Relaxed structures: BiNbS2Se2

Biaxial strain was applied to a sheet of BiNbS2Se2 in its plane. Positive strain is tensile. Only the atoms relaxed in the strained cells.

A sheet of BiNbS2Se2, relaxed in PBEsol (VASP):
6
Lattice="6.8845 0 0 0 3.6763 0 0 0 16.1882" pbc="T T F"
Se 5.419 1.838 6.51
Se 2.506 0 6.684
Bi 6.873 0 7.925
Nb 3.355 1.838 8.432
S 4.493 0 9.537
S 1.45 1.838 9.647

A sheet of BiNbS2Se2, relaxed in revPBE (GPAW):
6
Lattice="7.0874 0 0 0 3.7586 0 0 0 16.1882" pbc="T T F"
Se 5.647 1.879 6.465
Se 2.551 0 6.684
Bi 7.052 0 7.901
Nb 3.415 1.879 8.453
S 4.586 0 9.522
S 1.555 1.879 9.711

A sheet of BiNbS2Se2, relaxed in PBE (CP2K):
6
Lattice="7.0131 0 0 0 3.7454 0 0 0 16.1882" pbc="T T F"
Se 5.569 1.873 6.482
Se 2.531 0 6.672
Bi 6.992 0 7.921
Nb 3.397 1.873 8.443
S 4.548 0 9.532
S 1.508 1.873 9.684

A sheet of BiNbS2Se2, +1.5% biaxial strain in its plane, relaxed in PBEsol (VASP):
6
Lattice="6.9873 0 0 0 3.7319 0 0 0 16.1882" pbc="T T F"
Se 5.519 1.866 6.54
Se 2.532 0 6.696
Bi 6.98 0 7.929
Nb 3.4 1.866 8.431
S 4.532 0 9.505
S 1.492 1.866 9.634

A sheet of BiNbS2Se2, +1.5% biaxial strain in its plane, relaxed in revPBE (GPAW):
6
Lattice="7.192 0 0 0 3.8149 0 0 0 16.1882" pbc="T T F"
Se 5.76 1.907 6.488
Se 2.572 0 6.696
Bi 7.16 0 7.902
Nb 3.456 1.907 8.454
S 4.623 0 9.488
S 1.6 1.907 9.708

A sheet of BiNbS2Se2, +1.5% biaxial strain in its plane, relaxed in PBE (CP2K):
6
Lattice="7.1184 0 0 0 3.8015 0 0 0 16.1882" pbc="T T F"
Se 5.678 1.901 6.509
Se 2.555 0 6.684
Bi 7.101 0 7.924
Nb 3.44 1.901 8.443
S 4.587 0 9.499
S 1.554 1.901 9.677

A sheet of BiNbS2Se2, +3% biaxial strain in its plane, relaxed in PBEsol (VASP):
6
Lattice="7.0906 0 0 0 3.7871 0 0 0 16.1882" pbc="T T F"
Se 5.625 1.894 6.57
Se 2.555 0 6.707
Bi 7.087 0 7.933
Nb 3.444 1.894 8.43
S 4.569 0 9.472
S 1.536 1.894 9.623

A sheet of BiNbS2Se2, +3% biaxial strain in its plane, relaxed in revPBE (GPAW):
6
Lattice="7.2983 0 0 0 3.8712 0 0 0 16.1882" pbc="T T F"
Se 5.883 1.936 6.506
Se 2.59 0 6.709
Bi 7.272 0 7.901
Nb 3.494 1.936 8.457
S 4.657 0 9.451
S 1.648 1.936 9.711

A sheet of BiNbS2Se2, +3% biaxial strain in its plane, relaxed in PBE (CP2K):
6
Lattice="7.2236 0 0 0 3.8577 0 0 0 16.1882" pbc="T T F"
Se 5.793 1.929 6.534
Se 2.574 0 6.695
Bi 7.211 0 7.927
Nb 3.481 1.929 8.443
S 4.622 0 9.463
S 1.601 1.929 9.674

A sheet of BiNbS2Se2, +4.5% biaxial strain in its plane, relaxed in PBEsol (VASP):
6
Lattice="7.1939 0 0 0 3.8422 0 0 0 16.1882" pbc="T T F"
Se 5.738 1.921 6.6
Se 2.574 0 6.716
Bi 0.005 0 7.938
Nb 3.485 1.921 8.427
S 4.6 0 9.437
S 1.582 1.921 9.616

A sheet of BiNbS2Se2, +4.5% biaxial strain in its plane, relaxed in revPBE (GPAW):
6
Lattice="7.4046 0 0 0 3.9276 0 0 0 16.1882" pbc="T T F"
Se 6.019 1.964 6.521
Se 2.603 0 6.72
Bi 7.39 0 7.9
Nb 3.528 1.964 8.462
S 4.681 0 9.412
S 1.695 1.964 9.72

A sheet of BiNbS2Se2, +4.5% biaxial strain in its plane, relaxed in PBE (CP2K):
6
Lattice="7.3288 0 0 0 3.9139 0 0 0 16.1882" pbc="T T F"
Se 5.917 1.957 6.558
Se 2.589 0 6.704
Bi 7.327 0 7.929
Nb 3.519 1.957 8.444
S 4.649 0 9.425
S 1.65 1.957 9.676
